Relaxed structures: MnPt2Co3

A uniaxial stress strained MnPt2Co3 along [010]. Positive strain is tensile. Indices refer to the conventional cell of the ordered crystal (C2/m). On the tetragonal axes of the simpler crystal in which Mn and Pt aren't told apart, [010] is of the type <110>. The atoms and the rest of the lattice relaxed, so that the only stress is the imposed one.

MnPt2Co3 (C2/m), -0.75% uniaxial strain along [010], spin-polarized, relaxed in PBEsol:
{"group": "C2/m", "cell": {"a": 8.256, "b": 3.639, "c": 5.208, "beta": 108.46}, "sites": [["Co", "2a", 0, 0, 0], ["Co", "4i", 0.1678, 0.5, 0.3312], ["Mn", "2c", 0, 0, 0.5], ["Pt", "4i", 0.1619, 0.5, 0.8219]]}

MnPt2Co3 (C2/m), -0.75% uniaxial strain along [010], spin-polarized, relaxed in r2SCAN (doubtful):
{"group": "C2/m", "cell": {"a": 8.399, "b": 3.754, "c": 5.293, "beta": 107.76}, "sites": [["Co", "2a", 0, 0, 0], ["Co", "4i", 0.167, 0.5, 0.3258], ["Mn", "2c", 0, 0, 0.5], ["Pt", "4i", 0.1639, 0.5, 0.8226]]}

MnPt2Co3 (C2/m), +0.75% uniaxial strain along [010], spin-polarized, relaxed in PBEsol:
{"group": "C2/m", "cell": {"a": 8.213, "b": 3.694, "c": 5.183, "beta": 108.71}, "sites": [["Co", "2a", 0, 0, 0], ["Co", "4i", 0.1694, 0.5, 0.3315], ["Mn", "2c", 0, 0, 0.5], ["Pt", "4i", 0.1616, 0.5, 0.8223]]}

MnPt2Co3 (C2/m), +0.75% uniaxial strain along [010], spin-polarized, relaxed in r2SCAN (doubtful):
{"group": "C2/m", "cell": {"a": 8.335, "b": 3.811, "c": 5.267, "beta": 107.68}, "sites": [["Co", "2a", 0, 0, 0], ["Co", "4i", 0.1669, 0.5, 0.3252], ["Mn", "2c", 0, 0, 0.5], ["Pt", "4i", 0.1648, 0.5, 0.8224]]}

MnPt2Co3 (C2/m), +1.5% uniaxial strain along [010], spin-polarized, relaxed in PBEsol:
{"group": "C2/m", "cell": {"a": 8.195, "b": 3.721, "c": 5.169, "beta": 108.77}, "sites": [["Co", "2a", 0, 0, 0], ["Co", "4i", 0.1694, 0.5, 0.3308], ["Mn", "2c", 0, 0, 0.5], ["Pt", "4i", 0.162, 0.5, 0.822]]}

MnPt2Co3 (C2/m), +1.5% uniaxial strain along [010], spin-polarized, relaxed in r2SCAN (doubtful):
{"group": "C2/m", "cell": {"a": 8.305, "b": 3.839, "c": 5.255, "beta": 107.59}, "sites": [["Co", "2a", 0, 0, 0], ["Co", "4i", 0.1667, 0.5, 0.3246], ["Mn", "2c", 0, 0, 0.5], ["Pt", "4i", 0.1653, 0.5, 0.8222]]}

MnPt2Co3 (C2/m), +1.5% uniaxial strain along [010], other dimensions held, spin-polarized, relaxed in PBEsol:
{"group": "C2/m", "cell": {"a": 8.236, "b": 3.721, "c": 5.195, "beta": 108.58}, "sites": [["Co", "2a", 0, 0, 0], ["Co", "4i", 0.1687, 0.5, 0.3303], ["Mn", "2c", 0, 0, 0.5], ["Pt", "4i", 0.1624, 0.5, 0.8224]]}

MnPt2Co3 (C2/m), +1.5% uniaxial strain along [010], other dimensions held, spin-polarized, relaxed in r2SCAN:
{"group": "C2/m", "cell": {"a": 8.365, "b": 3.839, "c": 5.281, "beta": 107.68}, "sites": [["Co", "2a", 0, 0, 0], ["Co", "4i", 0.1667, 0.5, 0.3244], ["Mn", "2c", 0, 0, 0.5], ["Pt", "4i", 0.1651, 0.5, 0.8223]]}
